Computed properties of In4GaSc3N8 (P3m1)

This crystal was derived from In4GaAl3N8 (P3m1; itself made from AlN by substitution) by replacing Al by Sc.

How was it computed?
The geometry is from r2SCAN (VASP, 520 eV cutoff) under symmetry constraints. Values from PBEsol (VASP) and the machine-learned potential PET-OMAD-S follow a separate relaxation.

Computing times, on virtual CPUs of a shared Intel Xeon server
Method | k-points | One run
r2SCAN (VASP) | 10×10×2 | 4.4 min on 4 CPUs
PBEsol (VASP) | 10×10×2 | 5.1 min on 2 CPUs
PET-OMAD-S | n/a | under 1 s on 1 CPU
One run is the wall time to compute the 16-atom cell from scratch, at fixed geometry with those k-points, plus any analysis of its bands, orbitals and charges, which differs between methods.

Where are the atoms?
Trigonal, P3m1 (No. 156), with a = 3.502 Å, c = 22.099 Å
N 1c (2/3, 1/3, 0.2233), 1b (1/3, 2/3, 0.0919), 1c (2/3, 1/3, 0.4773), 1b (1/3, 2/3, 0.3450), 1c (2/3, 1/3, 0.7187), 1b (1/3, 2/3, 0.5888), 1c (2/3, 1/3, 0.9693), 1b (1/3, 2/3, 0.8498)
Sc 1b (1/3, 2/3, 0.2497), 1c (2/3, 1/3, 0.8749), 1b (1/3, 2/3, 0.9967)
Ga 1b (1/3, 2/3, 0.5009)
In 1c (2/3, 1/3, 0.1247), 1c (2/3, 1/3, 0.3778), 1c (2/3, 1/3, 0.6201), 1b (1/3, 2/3, 0.7510)

What does the calculation predict?
Property | Method and value
Band gap (eV) | r2SCAN gives 1.16, PBEsol gives 0.85
Formation energy (eV/atom) | r2SCAN gives −0.837, PBEsol gives −0.727, PET-OMAD-S gives −0.724
Volume per atom (Å³) | r2SCAN gives 14.67, PBEsol gives 14.47, PET-OMAD-S gives 14.46
Bulk modulus (GPa) | PET-OMAD-S gives 141
Harmonic-mean electron mass (m_e) | r2SCAN gives 0.203

In r2SCAN the gap is direct; the valence edge is mainly N p; the conduction edge is mainly N s and In s.

What is known of its stability?
At 0 K, PET-OMAD-S finds no imaginary vibration in a supercell of 64 atoms.